Relaxed structures: SnGe2SiO8

One point defect at a time was put into SnGe2SiO8: O vacancy (site 3 of 4); O vacancy (site 4 of 4); Si-on-Ge antisite (site 1 of 2). The perfect cell has 24 atoms. Its lattice was held, and the atoms relaxed.

A neutral O vacancy (site 3 of 4) in SnGe2SiO8 (P2), 24-atom cell, relaxed in PBEsol (VASP):
23
Lattice="-4.3399 0 -4.8218 4.4032 0 -4.879 -4.3716 -5.3769 0.0286" pbc="T T T"
O -3.272 -4.755 -8.806
Sn -1.854 -1.488 -7.42
Ge -4.23 -4.343 -7.178
O 0.811 -0.595 -6.524
O -3.089 -3.285 -6.353
O -1.11 -4.763 -5.649
O -5.434 -4.728 -5.63
O -1.129 -2.14 -5.551
Si -2.158 -3.528 -4.895
Si -6.545 -3.552 -4.768
Ge 0.03 -0.851 -4.839
Ge -4.372 -0.844 -4.783
O -3.192 -2.193 -4.104
O 1.195 -2.164 -4.124
O -3.224 -4.788 -4.025
O -5.536 -3.401 -3.294
O -1.173 -3.448 -3.328
O -0.915 -0.571 -3.291
Ge -4.373 -4.531 -2.375
Sn -2.181 -1.844 -2.407
O -3.212 -3.388 -1.459
O 0.889 -0.587 -1.544
O -1.177 -2.191 -0.701

A neutral O vacancy (site 4 of 4) in SnGe2SiO8 (P2), 24-atom cell, relaxed in PBEsol (VASP):
23
Lattice="-4.3399 0 -4.8218 4.4032 0 -4.879 -4.3716 -5.3769 0.0286" pbc="T T T"
O -3.206 -4.664 -8.877
O -0.829 -0.55 -8.118
Sn -2.337 -1.803 -7.494
Ge -4.312 -4.526 -7.217
O 0.991 -0.556 -6.375
O -3.203 -3.344 -6.347
O -5.372 -4.812 -5.652
O -1.069 -4.71 -5.654
O -1.181 -2.149 -5.641
Si -6.379 -3.75 -4.864
Si -2.147 -3.491 -4.865
Ge 0.111 -0.997 -4.777
Ge -4.348 -0.798 -4.805
O -3.178 -2.104 -4.114
O -3.224 -4.63 -3.966
O -5.553 -3.369 -3.343
O -1.073 -3.307 -3.338
O -0.934 -0.497 -3.287
Ge -4.358 -4.467 -2.385
Sn -2.158 -1.815 -2.388
O 0.89 -0.532 -1.543
O -3.158 -3.361 -1.397
O -1.26 -2.142 -0.585

A neutral Si-on-Ge antisite (site 1 of 2) in SnGe2SiO8 (P2), 24-atom cell, relaxed in PBEsol (VASP):
24
Lattice="-4.3399 0 -4.8218 4.4032 0 -4.879 -4.3716 -5.3769 0.0286" pbc="T T T"
O -3.219 -4.724 -8.845
O -0.845 -0.55 -8.134
Sn -2.138 -1.809 -7.261
Ge -4.338 -4.499 -7.207
O -3.137 -3.367 -6.327
O 0.905 -0.577 -6.338
O -1.058 -4.724 -5.677
O -5.406 -4.762 -5.594
O -1.093 -2.077 -5.517
Si 0.032 -0.826 -4.85
Si -6.533 -3.561 -4.817
Si -2.147 -3.561 -4.826
Ge -4.34 -0.806 -4.822
O 1.157 -2.077 -4.183
O -3.19 -2.153 -4.116
O -3.274 -4.762 -4.05
O -0.842 -0.577 -3.363
O -5.543 -3.367 -3.317
O -1.169 -3.381 -3.324
Ge -4.342 -4.499 -2.436
Sn -2.17 -1.777 -2.411
O 0.908 -0.55 -1.567
O -3.171 -3.381 -1.498
O -1.15 -2.153 -0.705
